Relaxed structures: ZrTaSnS6

In a sheet of ZrTaSnS6, a fraction x of the S atoms was replaced by Se. Every composition used one cell of 9 atoms with 6 of these sites, and the atoms and the in-plane lattice relaxed.

A sheet of ZrTaSnS6, relaxed in PBE (VASP):
9
Lattice="9.7542 -0.0031 0 -0.6566 3.5215 0 0 0 16.0089" pbc="T T F"
S 8.269 1.542 6.488
S 4.816 2.72 6.521
S 2.235 0.417 6.578
Zr 6.238 1.163 8.037
Ta 2.903 2.363 8
Sn 9.079 3.515 7.951
S 0.879 1.986 9.386
S 4.117 0.768 9.486
S 6.953 3.118 9.494

A sheet of ZrTaSnSe2S4, relaxed in PBE (VASP):
9
Lattice="9.835 -0.0178 0 -0.6674 3.579 0 0 0 16.0775" pbc="T T F"
Se 2.249 0.419 6.469
S 8.307 1.549 6.541
S 4.861 2.758 6.594
Zr 6.271 1.169 8.04
Sn 9.14 3.556 7.979
Ta 2.935 2.399 8.106
S 0.913 2.022 9.408
S 4.147 0.773 9.527
Se 7.016 3.16 9.701

A sheet of ZrTaSnSe4S2, relaxed in PBE (VASP):
9
Lattice="9.9702 -0.0143 0 -0.6752 3.6209 0 0 0 16.1329" pbc="T T F"
Se 8.394 1.565 6.386
Se 2.331 0.435 6.507
S 4.925 2.792 6.682
Sn 9.28 3.604 7.965
Zr 6.342 1.183 8.11
Ta 2.957 2.425 8.122
S 0.905 2.042 9.387
Se 7.147 3.206 9.699
Se 4.195 0.782 9.757

A sheet of ZrTaSnSe5S, relaxed in PBE (VASP):
9
Lattice="10.1499 0.0169 0 -0.676 3.6254 0 0 0 16.1605" pbc="T T F"
Se 8.624 1.608 6.446
Se 4.998 2.808 6.412
S 2.349 0.438 6.743
Zr 6.491 1.21 8.044
Ta 3.021 2.439 8.023
Sn 9.425 3.633 8.11
Se 0.965 2.056 9.619
Se 4.32 0.806 9.661
Se 7.175 3.214 9.681

A sheet of ZrTaSnSe6, relaxed in PBE (VASP):
9
Lattice="10.1599 0.0041 0 -0.6813 3.6538 0 0 0 16.1882" pbc="T T F"
Se 8.579 1.6 6.474
Se 5.039 2.83 6.49
Se 2.326 0.434 6.57
Zr 6.495 1.211 8.14
Ta 3.051 2.459 8.08
Sn 9.444 3.651 8.075
Se 0.95 2.068 9.602
Se 4.292 0.8 9.701
Se 7.216 3.236 9.732
